Relaxed structures: ErPd3S4

One point defect at a time was put into ErPd3S4: Er vacancy; Pd interstitial. The perfect cell has 32 atoms. Its lattice was held, and the atoms relaxed.

ErPd3S4 (Pm-3n), spin-polarized, relaxed in PBEsol (our DFT code):
{"group": "Pm-3n", "cell": {"a": 6.583}, "sites": [["Er", "2a", 0, 0, 0], ["Pd", "6c", 0, 0.5, 0.25], ["S", "8e", 0.25, 0.25, 0.25]]}

A neutral Er vacancy in ErPd3S4 (Pm-3n), 32-atom cell, spin-polarized, relaxed in PBEsol (our DFT code):
{"group": "Fm-3", "cell": {"a": 13.166}, "sites": [["Er", "4b", 0, 0, 0.5], ["Er", "8c", 0.25, 0.25, 0.25], ["Pd", "48h", 0, 0.1215, 0.2481], ["S", "32f", 0.123, 0.123, 0.377], ["S", "32f", 0.129, 0.129, 0.129]]}

A neutral Pd interstitial in ErPd3S4 (Pm-3n), 32-atom cell, spin-polarized, relaxed in PBEsol (our DFT code):
{"group": "I-42m", "cell": {"a": 9.31, "c": 13.166}, "sites": [["Er", "8i", 0.248, 0.248, 0.1262], ["Pd", "2b", 0, 0, 0.5], ["Pd", "4c", 0, 0.5, 0], ["Pd", "4d", 0, 0.5, 0.25], ["Pd", "8i", 0.1236, 0.1236, 0.8743], ["Pd", "8i", 0.1533, 0.1533, 0.3702], ["S", "8f", 0, 0.2488, 0], ["S", "8g", 0, 0.2542, 0.5], ["S", "16j", 0.0003, 0.2527, 0.7491]]}

A neutral Pd interstitial in ErPd3S4 (Pm-3n), 32-atom cell, spin-polarized, relaxed in r2SCAN (VASP):
{"group": "I-42m", "cell": {"a": 9.415, "c": 13.315}, "sites": [["Er", "8i", 0.2479, 0.2479, 0.1265], ["Pd", "2b", 0, 0, 0.5], ["Pd", "4c", 0, 0.5, 0], ["Pd", "4d", 0, 0.5, 0.25], ["Pd", "8i", 0.1251, 0.1251, 0.8748], ["Pd", "8i", 0.1521, 0.1521, 0.3696], ["S", "8f", 0, 0.2492, 0], ["S", "8g", 0, 0.2539, 0.5], ["S", "16j", 0.0002, 0.2529, 0.7498]]}
